Computed properties of La2Ir5Ni5 (Pmmm)

The starting structure is a calculated one from the Alexandria database (agm005658377).

r2SCAN: meta-GGA DFT (our DFT code), gave the structure
PBEsol: plane-wave DFT (our DFT code), relaxed for itself
SevenNet-l3i5: machine-learned potential, relaxed for itself
HSE03: hybrid DFT (our DFT code), relaxed for itself

Computing times, on virtual CPUs of a shared AMD EPYC server
Method | k-points | One run
r2SCAN (our DFT code) | 9×7×4 | 2.2 min on 1 CPU
r2SCAN (VASP) | 9×7×4 | not given
PBEsol (our DFT code) | 9×7×4 | 90 s on 1 CPU
r2SCAN (our DFT code, second run) | 9×7×4 | 78 s on 1 CPU
r2SCAN-L (VASP) | 9×7×4 | not given
HSE03 (our DFT code) | 9×7×4 | 94 s on 12 CPUs
HSE06 (our DFT code) | 9×7×4 | 75 s on 12 CPUs
SevenNet-l3i5 | n/a | under 1 s on 1 CPU
One run is the wall time to compute the 12-atom cell from scratch, at fixed geometry with those k-points, plus any analysis of its bands, orbitals and charges, which differs between methods.

The properties listed below are for a state with no moment on Ni. HSE03 tends to make a metal's bands too wide and its moments too large, so a GGA is often nearer to measurement. HSE03 is the screened hybrid HSE with about the range that was first printed for it, which is shorter than HSE06's. The density of states is a broadened average over interpolated bands, and can be 20% or more from the value at the Fermi level itself.

The crystal is orthorhombic (Pmmm). Its primitive cell in extended XYZ format, in Å:
12
Lattice="4.0211 0 0 0 5.2739 0 0 0 8.9435" pbc="T T T"
Ni 2.011 0 4.472
Ni 0 0 3.08
Ni 0 0 5.864
Ni 0 2.637 1.509
Ni 0 2.637 7.434
La 0 0 0
La 0 2.637 4.472
Ir 2.011 2.637 0
Ir 2.011 1.295 2.265
Ir 2.011 3.979 6.679
Ir 2.011 3.979 2.265
Ir 2.011 1.295 6.679

Property | r2SCAN | PBEsol | SevenNet-l3i5 | HSE03
Formation energy (eV/atom) | −0.425 | −0.380 | −0.374 | n/a
Bulk modulus (GPa) | n/a | 208 | 187 | n/a
Density of states within 0.4 eV of E_F (states/eV per atom) | 0.89 | 0.96 | n/a | 0.62
Shear modulus (GPa) | n/a | 89 | 65 | n/a

At 0 K, PBEsol finds no imaginary vibration at the zone centre, though SevenNet-l3i5 finds a vibration that is very soft or unstable.